Relaxed structures: In2Al2PAs3

In In2Al2PAs3, every P atom was replaced by N or Sb. Each began in the structure of In2Al2PAs3, and the atoms and the lattice relaxed within its symmetry.

In2Al2NAs3 (Pm), relaxed in LDA (VASP):
{"group": "Pm", "cell": {"a": 5.413, "b": 3.801, "c": 8.023, "beta": 90.72}, "sites": [["Al", "1a", 0.2119, 0, 0.2039], ["Al", "1b", 0.8313, 0.5, 0.0145], ["As", "1a", 0.0266, 0, 0.4863], ["As", "1b", 0.486, 0.5, 0.2086], ["As", "1b", 0.5345, 0.5, 0.7836], ["In", "1a", 0.2166, 0, 0.7912], ["In", "1b", 0.7073, 0.5, 0.4904], ["N", "1a", 0.9858, 0, 0.0215]]}

In2Al2SbAs3 (Pm), relaxed in LDA (VASP):
{"group": "Pm", "cell": {"a": 5.96, "b": 4.213, "c": 8.401, "beta": 90.2}, "sites": [["Al", "1a", 0.2598, 0, 0.7435], ["Al", "1b", 0.7216, 0.5, 0.9947], ["As", "1a", 0.0175, 0, 0.5107], ["As", "1b", 0.4832, 0.5, 0.7539], ["As", "1b", 0.5162, 0.5, 0.2471], ["In", "1a", 0.2584, 0, 0.2537], ["In", "1b", 0.7597, 0.5, 0.5086], ["Sb", "1a", 0.9836, 0, 0.9877]]}
